Relaxed structures: HfSe3

A uniaxial stress strained HfSe3 along [010]. Positive strain is tensile. The atoms and the rest of the lattice relaxed, so that the only stress is the imposed one.

HfSe3 (P21/m), -1.5% uniaxial strain along [010], relaxed in HSE06+D3 (VASP):
{"group": "P2_1/m", "cell": {"a": 5.379, "b": 3.654, "c": 9.644, "beta": 97.31}, "sites": [["Hf", "2e", 0.2153, 0.75, 0.3468], ["Se", "2e", 0.0428, 0.75, 0.8208], ["Se", "2e", 0.2622, 0.25, 0.5527], ["Se", "2e", 0.3924, 0.25, 0.1766]]}

HfSe3 (P21/m), -1.5% uniaxial strain along [010], relaxed in rev-vdW-DF2 (VASP):
{"group": "P2_1/m", "cell": {"a": 5.394, "b": 3.66, "c": 9.46, "beta": 97.33}, "sites": [["Hf", "2e", 0.2148, 0.75, 0.3415], ["Se", "2e", 0.0506, 0.75, 0.8278], ["Se", "2e", 0.2627, 0.25, 0.5552], ["Se", "2e", 0.3966, 0.25, 0.167]]}

HfSe3 (P21/m), -0.75% uniaxial strain along [010], relaxed in HSE06+D3 (VASP):
{"group": "P2_1/m", "cell": {"a": 5.373, "b": 3.682, "c": 9.624, "beta": 97.4}, "sites": [["Hf", "2e", 0.2148, 0.75, 0.3465], ["Se", "2e", 0.0438, 0.75, 0.8207], ["Se", "2e", 0.2622, 0.25, 0.5523], ["Se", "2e", 0.3918, 0.25, 0.1767]]}

HfSe3 (P21/m), -0.75% uniaxial strain along [010], relaxed in rev-vdW-DF2 (VASP):
{"group": "P2_1/m", "cell": {"a": 5.392, "b": 3.687, "c": 9.444, "beta": 97.45}, "sites": [["Hf", "2e", 0.2144, 0.75, 0.3417], ["Se", "2e", 0.0515, 0.75, 0.8271], ["Se", "2e", 0.2629, 0.25, 0.5547], ["Se", "2e", 0.3945, 0.25, 0.167]]}

HfSe3 (P21/m), -0.75% uniaxial strain along [010], relaxed in r2SCAN+D3(BJ) (VASP):
{"group": "P2_1/m", "cell": {"a": 5.398, "b": 3.689, "c": 9.459, "beta": 97.6}, "sites": [["Hf", "2e", 0.2143, 0.75, 0.3437], ["Se", "2e", 0.0465, 0.75, 0.826], ["Se", "2e", 0.2627, 0.25, 0.5534], ["Se", "2e", 0.3889, 0.25, 0.1692]]}

HfSe3 (P21/m), +0.75% uniaxial strain along [010], relaxed in HSE06+D3 (VASP):
{"group": "P2_1/m", "cell": {"a": 5.362, "b": 3.737, "c": 9.584, "beta": 97.38}, "sites": [["Hf", "2e", 0.2149, 0.75, 0.3461], ["Se", "2e", 0.0439, 0.75, 0.82], ["Se", "2e", 0.262, 0.25, 0.5513], ["Se", "2e", 0.3922, 0.25, 0.1769]]}

HfSe3 (P21/m), +0.75% uniaxial strain along [010], relaxed in rev-vdW-DF2 (VASP):
{"group": "P2_1/m", "cell": {"a": 5.384, "b": 3.743, "c": 9.41, "beta": 97.56}, "sites": [["Hf", "2e", 0.214, 0.75, 0.3416], ["Se", "2e", 0.0522, 0.75, 0.8261], ["Se", "2e", 0.2628, 0.25, 0.5537], ["Se", "2e", 0.3932, 0.25, 0.1672]]}

HfSe3 (P21/m), +0.75% uniaxial strain along [010], relaxed in r2SCAN+D3(BJ) (VASP):
{"group": "P2_1/m", "cell": {"a": 5.385, "b": 3.744, "c": 9.417, "beta": 97.61}, "sites": [["Hf", "2e", 0.2141, 0.75, 0.3431], ["Se", "2e", 0.047, 0.75, 0.8255], ["Se", "2e", 0.2626, 0.25, 0.5525], ["Se", "2e", 0.3889, 0.25, 0.1692]]}

HfSe3 (P21/m), +1.5% uniaxial strain along [010], relaxed in HSE06+D3 (VASP):
{"group": "P2_1/m", "cell": {"a": 5.354, "b": 3.765, "c": 9.557, "beta": 97.33}, "sites": [["Hf", "2e", 0.215, 0.75, 0.3457], ["Se", "2e", 0.0438, 0.75, 0.8199], ["Se", "2e", 0.2619, 0.25, 0.5508], ["Se", "2e", 0.3928, 0.25, 0.1766]]}

HfSe3 (P21/m), +1.5% uniaxial strain along [010], relaxed in rev-vdW-DF2 (VASP):
{"group": "P2_1/m", "cell": {"a": 5.379, "b": 3.771, "c": 9.387, "beta": 97.56}, "sites": [["Hf", "2e", 0.2139, 0.75, 0.3413], ["Se", "2e", 0.0527, 0.75, 0.8255], ["Se", "2e", 0.2628, 0.25, 0.5532], ["Se", "2e", 0.3926, 0.25, 0.1667]]}

HfSe3 (P21/m), +1.5% uniaxial strain along [010], relaxed in r2SCAN+D3(BJ) (VASP):
{"group": "P2_1/m", "cell": {"a": 5.379, "b": 3.772, "c": 9.395, "beta": 97.62}, "sites": [["Hf", "2e", 0.2141, 0.75, 0.3429], ["Se", "2e", 0.047, 0.75, 0.8254], ["Se", "2e", 0.2625, 0.25, 0.552], ["Se", "2e", 0.389, 0.25, 0.1692]]}

HfSe3 (P21/m), +1.5% uniaxial strain along [010], other dimensions held, relaxed in HSE06+D3 (VASP):
{"group": "P2_1/m", "cell": {"a": 5.368, "b": 3.765, "c": 9.604, "beta": 97.35}, "sites": [["Hf", "2e", 0.2151, 0.75, 0.3466], ["Se", "2e", 0.0427, 0.75, 0.8187], ["Se", "2e", 0.2618, 0.25, 0.5507], ["Se", "2e", 0.3929, 0.25, 0.1785]]}

HfSe3 (P21/m), +1.5% uniaxial strain along [010], other dimensions held, relaxed in rev-vdW-DF2 (VASP):
{"group": "P2_1/m", "cell": {"a": 5.389, "b": 3.771, "c": 9.428, "beta": 97.51}, "sites": [["Hf", "2e", 0.2142, 0.75, 0.342], ["Se", "2e", 0.0514, 0.75, 0.8248], ["Se", "2e", 0.2627, 0.25, 0.5531], ["Se", "2e", 0.3932, 0.25, 0.1683]]}
